CsHgGaF6 (P312)

CsHgGaF6 was derived from KHgGaF6 (P312) by replacing K by Cs.

Method
The geometry is from PBEsol (VASP, 520 eV cutoff) under symmetry constraints. Single-point runs followed with the hybrid HSE06 (VASP). Values from the machine-learned potential PET-MAD-S 1.6+D3(BJ) follow a separate relaxation.

Computing times, on virtual CPUs of a shared AMD EPYC server
Method | k-points | One run
PBEsol (VASP) | 5×5×4 | 3.9 min on 1 CPU
r2SCAN (VASP) | 5×5×4 | 4.7 min on 2 CPUs
v2-sregTM (VASP) | 5×5×4 | 6.6 min on 1 CPU
HSE06 (VASP) | 3×3×3 | 2.2 min on 16 CPUs
DD-r2SCANH (VASP) | 3×3×3 | 2.6 min on 16 CPUs
HSE06+BSE (VASP) | 5×5×5 | 25 min on 16 CPUs
PET-MAD-S 1.6+D3(BJ) | n/a | under 1 s on 1 CPU
One run is the wall time to compute the 9-atom cell from scratch, at fixed geometry with those k-points, plus any analysis of its bands, orbitals and charges, which differs between methods. One run of DD-r2SCANH (VASP) leaves out the run for its permittivity. The time of a method with +BSE in its name includes its semilocal bands and screening, but not the run whose gap it borrows.

Spin-orbit coupling is left out of the properties listed below, though the crystal holds Hg.

Structure
The crystal is trigonal (P312). Its primitive cell in fractional coordinates:
a, b, c = 5.746, 5.746, 6.181 Å; α, β, γ = 90°, 90°, 120°
F 0.4055 0.0508 0.6786
F 0.9492 0.3547 0.6786
F 0.6453 0.5945 0.6786
F 0.9492 0.5945 0.3214
F 0.6453 0.0508 0.3214
F 0.4055 0.3547 0.3214
Cs 0 0 0
Ga 0.6667 0.3333 0.5
Hg 0.3333 0.6667 0.5

Properties
Property | Method and value
Band gap (eV) | PBEsol gives 3.15, HSE06 gives 5.19
Formation energy (eV/atom) | PBEsol gives −2.325, PET-MAD-S 1.6+D3(BJ) gives −2.559
Volume per atom (Å³) | PBEsol gives 19.64, PET-MAD-S 1.6+D3(BJ) gives 19.58
Mean static permittivity | PBEsol gives 7.0
Bulk modulus (GPa) | PBEsol gives 31, PET-MAD-S 1.6+D3(BJ) gives 33
Harmonic-mean electron mass (m_e) | PBEsol gives 0.755

In PBEsol the valence edge is mainly F p and Hg d; the conduction edge is mainly Hg s and F p. The hybrid DD-r2SCANH in the program VASP disagrees on the band gap, giving 8.35 eV. Excitons were added by the Bethe-Salpeter equation (HSE06+BSE, in VASP), on r2SCAN bands moved rigidly to the gap of HSE06. In tests, such excitons' binding energies lay 10 to 90% above those of published calculations. The ions are held still. In a polar crystal their screening weakens the real binding, at times severalfold if it is well under 1 eV. The equation's k-mesh and limited bands can put its refractive index 5% off, or 10% near the absorption edge. HSE06's gap is often 1 to 3 eV too narrow in a wide-gap crystal, and about 1 eV in a thin film, which puts the excitons too low by as much, and an index up to 15% too high. In HSE06+BSE, the lowest direct exciton's binding energy is 2.34 eV, the lowest bright exciton's energy is 3.67 eV and the mean refractive index at 589 nm is 1.55. The binding energy counts from the smallest direct gap, and that exciton is dark or weak.

Stability
At 0 K, PBEsol finds no imaginary vibration at the zone centre.